Orthorhombic SrMgPt2Ga4 from first principles

The starting structure is a calculated one from the Open Quantum Materials Database.

How was it computed?
We optimised the atoms and lattice with plane-wave r2SCAN in our DFT code, keeping the symmetry. For comparison we relaxed it with PBEsol (our DFT code).

Computing times, on virtual CPUs of a shared AMD EPYC server
Method | k-points | One run
r2SCAN (our DFT code) | 5×9×9 | 2.1 min on 1 CPU
PBEsol (our DFT code) | 5×9×9 | 69 s on 1 CPU
OFR2 (VASP) | 5×9×9 | not given
TPSS (VASP) | 5×9×9 | not given
HSE06 (our DFT code) | 4×7×7 | 91 s on 4 CPUs
One run is the wall time to compute the 8-atom cell from scratch, at fixed geometry with those k-points, plus any analysis of its bands, orbitals and charges, which differs between methods.

The resistivity is only the part that phonons cause in a perfect, ordered crystal, by the Boltzmann equation with harmonic phonons and no thermal expansion. In tests, half of 74 compounds measured 1.1 to 2 times r2SCAN's value, or 1.2 to 2.1 times PBEsol's, in part from their defects. A quarter measured more, carbides often several times as much, and a few about a third less than was computed. Spin-orbit coupling is left out, and can matter with Pt: in tests with Ta, W, Re, Ir and Pt, leaving it out put the resistivity 4 to 36% low. The mean over directions is the inverse of the mean conductivity, and is near a polycrystal's value.

Where are the atoms?
data_SrMgPt2Ga4
_symmetry_space_group_name_H-M 'Amm2'
_symmetry_Int_Tables_number 38
_cell_length_a 7.19
_cell_length_b 4.229
_cell_length_c 9.933
_cell_angle_alpha 90
_cell_angle_beta 90
_cell_angle_gamma 90
loop_
_atom_site_label
_atom_site_fract_x
_atom_site_fract_y
_atom_site_fract_z
Mg1 0.5 0 0.1477
Ga1 0.2103 0 0.7165
Ga2 0.3113 0 0.429
Sr1 0 0 0.0055
Pt1 0 0 0.2895
Pt2 0.5 0 0.867

What is known of its stability?
At 0 K, r2SCAN finds no imaginary vibration in a supercell of 144 atoms.

What does the calculation predict?
Method | Formation energy (eV/atom) | Volume per atom (Å³) | Resistivity from phonons at 300 K (mean over directions), in μΩ cm | Bulk modulus (GPa)
r2SCAN | −0.669 | 18.88 | 26.8 | n/a
PBEsol | −0.638 | 18.51 | 24.0 | 80

It has no band gap in r2SCAN. It has none in HSE06 either.